Relaxed structures: PtGe

Films of PtGe with (100) faces were cut to different thicknesses. Each has the bulk's composition, and bare surfaces. The in-plane lattice was held at the bulk's, and all atoms relaxed.

The (100) surface of PtGe (Pnma), 5.7 Å film, relaxed in PBEsol (GPAW):
8
Lattice="3.7097 0 0 0 6.0733 0 0 0 17.9868" pbc="T T F"
Ge 2.782 5.55 6.583
Pt 0.927 4.202 7.517
Pt 2.782 1.848 7.577
Ge 0.927 0.547 8.591
Ge 2.782 3.584 9.396
Pt 0.927 4.884 10.41
Pt 2.782 1.166 10.47
Ge 0.927 2.513 11.404

The (100) surface of PtGe (Pnma), 8.6 Å film, relaxed in PBEsol (GPAW):
12
Lattice="3.7097 0 0 0 6.0733 0 0 0 20.8558" pbc="T T F"
Ge 2.782 5.438 6.577
Pt 2.782 1.766 7.591
Pt 0.927 4.089 7.551
Ge 0.927 0.466 8.495
Ge 2.782 3.549 9.352
Pt 0.927 4.949 10.405
Pt 2.782 1.124 10.451
Ge 0.927 2.525 11.504
Ge 2.782 5.608 12.36
Pt 2.782 1.984 13.305
Pt 0.927 4.307 13.265
Ge 0.927 0.635 14.278

The (100) surface of PtGe (Pnma), 11.5 Å film, relaxed in PBEsol (GPAW):
16
Lattice="3.7097 0 0 0 6.0733 0 0 0 23.7247" pbc="T T F"
Ge 2.782 5.477 6.549
Pt 0.927 4.105 7.533
Pt 2.782 1.791 7.644
Ge 0.927 0.462 8.506
Ge 2.782 3.651 9.308
Pt 2.782 1.206 10.45
Pt 0.927 5.014 10.474
Ge 0.927 2.587 11.414
Ge 2.782 5.624 12.311
Pt 2.782 1.977 13.251
Pt 0.927 4.242 13.275
Ge 0.927 0.614 14.417
Ge 2.782 3.499 15.219
Pt 0.927 4.828 16.08
Pt 2.782 1.069 16.192
Ge 0.927 2.441 17.176
